Relaxed structures: BiSb3SeTe5

One point defect at a time was put into BiSb3SeTe5: Te-on-Sb antisite (site 1 of 3); Sb vacancy (site 3 of 3); Te vacancy (site 3 of 5). The perfect cell has 30 atoms. Its lattice was held, and the atoms relaxed.

A neutral Te-on-Sb antisite (site 1 of 3) in BiSb3SeTe5 (Cm), 30-atom cell, relaxed in PBE+D3(BJ):
30
Lattice="6.388 -3.6881 0.0034 6.3834 3.6802 0.0017 -2.1213 1.2247 19.8167" pbc="T T T"
Sb 4.244 -2.45 1.669
Sb 2.098 1.235 1.696
Sb 6.363 1.245 1.698
Te 2.071 -1.195 3.427
Te 6.372 -1.217 3.39
Te 4.236 2.458 3.388
Te 0.009 -0.005 6.101
Te 4.26 -0.016 6.118
Te 8.527 -0.001 6.12
Bi 4.265 -2.462 7.947
Bi 2.131 1.217 7.911
Bi 6.395 1.226 7.912
Te 2.15 -1.241 10.015
Te 6.405 -1.246 10.037
Te 4.277 2.445 10.035
Sb 0.015 -0.008 11.98
Sb 4.271 -0.014 12.001
Sb 8.531 -0.012 12.003
Te 4.275 -2.468 13.727
Te 2.16 1.22 13.722
Te 6.406 1.2 13.724
Te 2.254 -1.301 16.253
Te 6.401 -1.25 16.347
Te 4.278 2.449 16.345
Te -0.009 0.005 18.034
Sb 4.244 -0.018 18.063
Sb 8.521 0.014 18.064
Se 4.184 -2.416 19.815
Se 2.12 1.214 19.751
Se 6.392 1.238 19.753

A neutral Sb vacancy (site 3 of 3) in BiSb3SeTe5 (Cm), 30-atom cell, relaxed in PBE+D3(BJ):
29
Lattice="6.388 -3.6881 0.0034 6.3834 3.6802 0.0017 -2.1213 1.2247 19.8167" pbc="T T T"
Sb 4.26 -2.459 1.701
Sb 2.117 1.22 1.712
Sb 6.385 1.237 1.713
Te 6.388 -1.222 3.442
Te 4.248 2.447 3.44
Te 2.133 -1.232 3.465
Te 4.263 -0.008 6.146
Te 8.522 -0.007 6.147
Te 0.015 -0.009 6.213
Bi 4.215 -2.433 8.032
Bi 6.394 1.146 8.038
Bi 2.2 1.259 8.037
Te 6.407 -1.294 10.077
Te 2.095 -1.209 10.067
Te 4.319 2.467 10.075
Sb 4.276 -0.008 12.083
Sb 8.528 -0.019 12.085
Te 4.336 -2.503 13.625
Te 2.077 1.175 13.61
Te 6.404 1.294 13.612
Te 2.126 -1.227 16.205
Te 6.38 -1.21 16.22
Te 4.233 2.448 16.218
Sb -0.011 0.006 17.901
Sb 4.256 0.003 17.984
Sb 8.509 -0.007 17.985
Se 2.144 1.24 19.743
Se 6.382 1.203 19.745
Se 4.242 -2.449 19.758

A neutral Te vacancy (site 3 of 5) in BiSb3SeTe5 (Cm), 30-atom cell, relaxed in PBE+D3(BJ):
29
Lattice="6.388 -3.6881 0.0034 6.3834 3.6802 0.0017 -2.1213 1.2247 19.8167" pbc="T T T"
Se 6.383 -3.685 0.014
Sb 4.263 -2.462 1.75
Sb 2.123 1.227 1.765
Sb 6.383 1.228 1.766
Te 6.382 -1.271 3.475
Te 2.103 -1.214 3.475
Te 4.287 2.477 3.473
Te 4.256 0.006 6.183
Te 8.506 -0.009 6.185
Bi 1.926 1.105 7.844
Bi 6.389 1.459 7.846
Bi 4.444 -2.566 7.864
Te 2.191 -1.265 9.941
Te 6.394 -1.165 9.943
Te 4.201 2.414 9.941
Sb 0.003 -0.002 11.811
Sb 4.263 -0.002 11.984
Sb 8.517 -0.011 11.986
Te 2.12 1.211 13.647
Te 6.395 1.239 13.649
Te 4.277 -2.47 13.657
Te 2.144 -1.238 16.33
Te 6.397 -1.238 16.364
Te 4.266 2.447 16.362
Sb 0.022 -0.013 18.078
Sb 4.271 -0.002 18.089
Sb 8.521 -0.018 18.091
Se 2.151 1.238 19.805
Se 6.387 1.199 19.806
